Crystal record: Ca2GaGeAs (P21/m)

The starting structure is a calculated one from the Alexandria database (agm005000637).

r2SCAN: meta-GGA DFT (our DFT code), gave the structure
HSE06: hybrid DFT (our DFT code), at the r2SCAN geometry
PBEsol: plane-wave DFT (our DFT code), relaxed for itself
PET-OMAD-S: machine-learned potential, relaxed for itself

Computing times, on virtual CPUs of a shared AMD EPYC server
Method | k-points | One run
r2SCAN (our DFT code) | 5×8×4 | 1.8 min on 1 CPU
r2SCAN (GPAW) | 5×8×4 | not given
PBEsol (our DFT code) | 5×8×4 | 61 s on 1 CPU
TM (VASP) | 5×8×4 | not given
r2SCAN+D3(BJ) (VASP) | 5×8×4 | not given
HSE06 (our DFT code) | 5×8×4 | 57 s on 8 CPUs
HSE12 (our DFT code) | 5×8×4 | 58 s on 8 CPUs
PET-OMAD-S | n/a | under 1 s on 1 CPU
One run is the wall time to compute the 10-atom cell from scratch, at fixed geometry with those k-points, plus any analysis of its bands, orbitals and charges, which differs between methods.

The density of states is a broadened average over interpolated bands, and can be 20% or more from the value at the Fermi level itself.

{"space_group": "P21/m (No. 11)", "abc_angstrom": [7.362, 4.141, 8.931], "angles": [90, 107.4, 90], "sites": [["Ca", "2e", 0.1708, 0.75, 0.4024], ["Ca", "2e", 0.7706, 0.25, 0.0323], ["Ga", "2e", 0.5121, 0.25, 0.2711], ["Ge", "2e", 0.2945, 0.25, 0.6973], ["As", "2e", 0.1748, 0.25, 0.1792]]}

At 0 K, PBEsol finds no imaginary vibration at the zone centre.

Band gap (eV): r2SCAN gives 0.05, HSE06 gives 0.28, PBEsol gives 0.00
Formation energy (eV/atom): r2SCAN gives −0.824, PBEsol gives −0.697, PET-OMAD-S gives −0.703
Volume per atom (Å³): r2SCAN gives 25.98, PBEsol gives 24.87, PET-OMAD-S gives 25.15
Bulk modulus (GPa): PBEsol gives 34, PET-OMAD-S gives 35
Density of states at E_F (states/eV per atom): PBEsol gives 0.15
Shear modulus (GPa): PBEsol gives 20, PET-OMAD-S gives 19
Debye temperature from elasticity (K): PBEsol gives 256, PET-OMAD-S gives 249
Highest phonon at Γ (cm⁻¹): PBEsol gives 284, PET-OMAD-S gives 284